Relaxed structures: LaLuAl2O6

Biaxial strain was applied to LaLuAl2O6 in the (0001) plane. Positive strain is tensile. The atoms and the rest of the lattice relaxed, so that the only stress is the imposed one.

LaLuAl2O6 (R32), unstable to distortion according to a learned potential, relaxed in r2SCAN (VASP):
{"group": "R32", "cell": {"a": 5.303, "c": 12.86}, "sites": [["Al", "6c", 0, 0, 0.2497], ["La", "3b", 0, 0, 0.5], ["Lu", "3a", 0, 0, 0], ["O", "9d", 0, 0.423, 0], ["O", "9e", 0, 0.5491, 0.5]]}

LaLuAl2O6 (R32), -2.4% biaxial strain in the (0001) plane, relaxed in r2SCAN (VASP):
{"group": "R32", "cell": {"a": 5.176, "c": 13.016}, "sites": [["Al", "6c", 0, 0, 0.25], ["La", "3b", 0, 0, 0.5], ["Lu", "3a", 0, 0, 0], ["O", "9d", 0, 0.4278, 0], ["O", "9e", 0, 0.5425, 0.5]]}

LaLuAl2O6 (R32), -2.4% biaxial strain in the (0001) plane, relaxed in PBE (VASP):
{"group": "R32", "cell": {"a": 5.222, "c": 13.133}, "sites": [["Al", "6c", 0, 0, 0.25], ["La", "3b", 0, 0, 0.5], ["Lu", "3a", 0, 0, 0], ["O", "9d", 0, 0.4246, 0], ["O", "9e", 0, 0.5462, 0.5]]}

LaLuAl2O6 (R32), -1.2% biaxial strain in the (0001) plane, relaxed in r2SCAN (VASP):
{"group": "R32", "cell": {"a": 5.239, "c": 12.936}, "sites": [["Al", "6c", 0, 0, 0.2498], ["La", "3b", 0, 0, 0.5], ["Lu", "3a", 0, 0, 0], ["O", "9d", 0, 0.4253, 0], ["O", "9e", 0, 0.5459, 0.5]]}

LaLuAl2O6 (R32), -1.2% biaxial strain in the (0001) plane, relaxed in PBE (VASP):
{"group": "R32", "cell": {"a": 5.286, "c": 13.051}, "sites": [["Al", "6c", 0, 0, 0.2498], ["La", "3b", 0, 0, 0.5], ["Lu", "3a", 0, 0, 0], ["O", "9d", 0, 0.4222, 0], ["O", "9e", 0, 0.5495, 0.5]]}

LaLuAl2O6 (R32), +1.2% biaxial strain in the (0001) plane, relaxed in r2SCAN (VASP):
{"group": "R32", "cell": {"a": 5.367, "c": 12.79}, "sites": [["Al", "6c", 0, 0, 0.2495], ["La", "3b", 0, 0, 0.5], ["Lu", "3a", 0, 0, 0], ["O", "9d", 0, 0.4208, 0], ["O", "9e", 0, 0.5521, 0.5]]}

LaLuAl2O6 (R32), +1.2% biaxial strain in the (0001) plane, relaxed in PBE (VASP):
{"group": "R32", "cell": {"a": 5.415, "c": 12.901}, "sites": [["Al", "6c", 0, 0, 0.2495], ["La", "3b", 0, 0, 0.5], ["Lu", "3a", 0, 0, 0], ["O", "9d", 0, 0.4178, 0], ["O", "9e", 0, 0.5558, 0.5]]}

LaLuAl2O6 (R32), +2.4% biaxial strain in the (0001) plane, relaxed in r2SCAN (VASP):
{"group": "R32", "cell": {"a": 5.43, "c": 12.721}, "sites": [["Al", "6c", 0, 0, 0.2493], ["La", "3b", 0, 0, 0.5], ["Lu", "3a", 0, 0, 0], ["O", "9d", 0, 0.4189, 0], ["O", "9e", 0, 0.555, 0.5]]}

LaLuAl2O6 (R32), +2.4% biaxial strain in the (0001) plane, relaxed in PBE (VASP):
{"group": "R32", "cell": {"a": 5.479, "c": 12.832}, "sites": [["Al", "6c", 0, 0, 0.2493], ["La", "3b", 0, 0, 0.5], ["Lu", "3a", 0, 0, 0], ["O", "9d", 0, 0.4159, 0], ["O", "9e", 0, 0.5587, 0.5]]}

LaLuAl2O6 (R32), +2.4% biaxial strain in the (0001) plane, other dimensions held, relaxed in r2SCAN (VASP):
{"group": "R32", "cell": {"a": 5.43, "c": 12.86}, "sites": [["Al", "6c", 0, 0, 0.2493], ["La", "3b", 0, 0, 0.5], ["Lu", "3a", 0, 0, 0], ["O", "9d", 0, 0.4185, 0], ["O", "9e", 0, 0.5548, 0.5]]}

LaLuAl2O6 (R32), +2.4% biaxial strain in the (0001) plane, other dimensions held, relaxed in PBE (VASP):
{"group": "R32", "cell": {"a": 5.479, "c": 12.974}, "sites": [["Al", "6c", 0, 0, 0.2493], ["La", "3b", 0, 0, 0.5], ["Lu", "3a", 0, 0, 0], ["O", "9d", 0, 0.4154, 0], ["O", "9e", 0, 0.5586, 0.5]]}
